Computed properties of Sc6AlSn (P4/mmm)

The starting structure is a calculated one from the Alexandria database (agm005761703).

We optimised the atoms and lattice with plane-wave r2SCAN in our DFT code, keeping the symmetry. For comparison we relaxed it with PBEsol (our DFT code).

Computing times, on virtual CPUs of a shared AMD EPYC server
Method | k-points | One run
r2SCAN (our DFT code) | 9×9×5 | 61 s on 1 CPU
PBEsol (our DFT code) | 9×9×5 | 31 s on 1 CPU
SCAN (VASP) | 9×9×5 | not given
HSE06 (our DFT code) | 7×7×4 | 62 s on 4 CPUs
One run is the wall time to compute the 8-atom cell from scratch, at fixed geometry with those k-points, plus any analysis of its bands, orbitals and charges, which differs between methods.

The resistivity is only the part that phonons cause in a perfect, ordered crystal, by the Boltzmann equation with harmonic phonons and no thermal expansion. In tests, half of 74 compounds measured 1.1 to 2 times r2SCAN's value, or 1.2 to 2.1 times PBEsol's, in part from their defects. A quarter measured more, carbides often several times as much, and a few about a third less than was computed. With a mean free path under about 3 nm a real metal's resistivity begins to saturate. That is left out, and may be why PBEsol puts titanium's and vanadium's about 25% high. Vanadium's is 60% high in r2SCAN, which makes its coupling too strong. The mean over directions is the inverse of the mean conductivity, and is near a polycrystal's value.

The crystal is tetragonal (P4/mmm). Its primitive cell in extended XYZ format, in Å:
8
Lattice="4.4665 0 0 0 4.4665 0 0 0 8.943" pbc="T T T"
Al 2.233 2.233 0
Sc 0 0 0
Sc 0 0 4.471
Sc 0 2.233 2.17
Sc 0 2.233 6.773
Sc 2.233 0 2.17
Sc 2.233 0 6.773
Sn 2.233 2.233 4.471

At 0 K, r2SCAN finds no imaginary vibration in a supercell of 144 atoms.

Method | Formation energy (eV/atom) | Volume per atom (Å³) | Resistivity from phonons at 300 K (mean over directions), in μΩ cm | Bulk modulus (GPa)
r2SCAN | −0.362 | 22.30 | 98.7 | n/a
PBEsol | −0.367 | 21.43 | 77.8 | 69

It has no band gap in r2SCAN, and the states at the Fermi level are mainly Sc d. It has none in HSE06 either.